Relaxed structures: CsLiCu2Cl6

In CsLiCu2Cl6 at 1.5 GPa, every Cl atom was replaced by Br or I. Each began in the structure of CsLiCu2Cl6, and the atoms and the lattice relaxed at 1.5 GPa within its symmetry.

CsLiCu2Cl6 (I-4m2), at 1.5 GPa, relaxed in r2SCAN (VASP):
{"group": "I-4m2", "cell": {"a": 6.754, "c": 9.879}, "sites": [["Cl", "4e", 0, 0, 0.274], ["Cl", "8g", 0.2382, 0.2382, 0], ["Cs", "2c", 0, 0.5, 0.25], ["Cu", "2a", 0, 0, 0], ["Cu", "2b", 0, 0, 0.5], ["Li", "2d", 0, 0.5, 0.75]]}

CsLiCu2Cl6 (I-4m2), at 1.5 GPa, relaxed in PBEsol (GPAW):
{"group": "I-4m2", "cell": {"a": 6.69, "c": 9.554}, "sites": [["Cl", "4e", 0, 0, 0.2624], ["Cl", "8g", 0.2438, 0.2438, 0], ["Cs", "2c", 0, 0.5, 0.25], ["Cu", "2a", 0, 0, 0], ["Cu", "2b", 0, 0, 0.5], ["Li", "2d", 0, 0.5, 0.75]]}

CsLiCu2Br6 (I-4m2), at 1.5 GPa, relaxed in r2SCAN (VASP):
{"group": "I-4m2", "cell": {"a": 7.16, "c": 10.438}, "sites": [["Br", "4e", 0, 0, 0.2731], ["Br", "8g", 0.2385, 0.2385, 0], ["Cs", "2c", 0, 0.5, 0.25], ["Cu", "2a", 0, 0, 0], ["Cu", "2b", 0, 0, 0.5], ["Li", "2d", 0, 0.5, 0.75]]}

CsLiCu2Br6 (I-4m2), at 1.5 GPa, relaxed in PBEsol (GPAW):
{"group": "I-4m2", "cell": {"a": 7.085, "c": 10.1}, "sites": [["Br", "4e", 0, 0, 0.2617], ["Br", "8g", 0.2441, 0.2441, 0], ["Cs", "2c", 0, 0.5, 0.25], ["Cu", "2a", 0, 0, 0], ["Cu", "2b", 0, 0, 0.5], ["Li", "2d", 0, 0.5, 0.75]]}

CsLiCu2I6 (I-4m2), at 1.5 GPa, relaxed in r2SCAN (VASP):
{"group": "I-4m2", "cell": {"a": 7.759, "c": 11.373}, "sites": [["Cs", "2c", 0, 0.5, 0.25], ["Cu", "2a", 0, 0, 0], ["Cu", "2b", 0, 0, 0.5], ["I", "4e", 0, 0, 0.2782], ["I", "8g", 0.2353, 0.2353, 0], ["Li", "2d", 0, 0.5, 0.75]]}

CsLiCu2I6 (I-4m2), at 1.5 GPa, relaxed in PBEsol (GPAW):
{"group": "I-4m2", "cell": {"a": 7.625, "c": 11.057}, "sites": [["Cs", "2c", 0, 0.5, 0.25], ["Cu", "2a", 0, 0, 0], ["Cu", "2b", 0, 0, 0.5], ["I", "4e", 0, 0, 0.2703], ["I", "8g", 0.2397, 0.2397, 0], ["Li", "2d", 0, 0.5, 0.75]]}
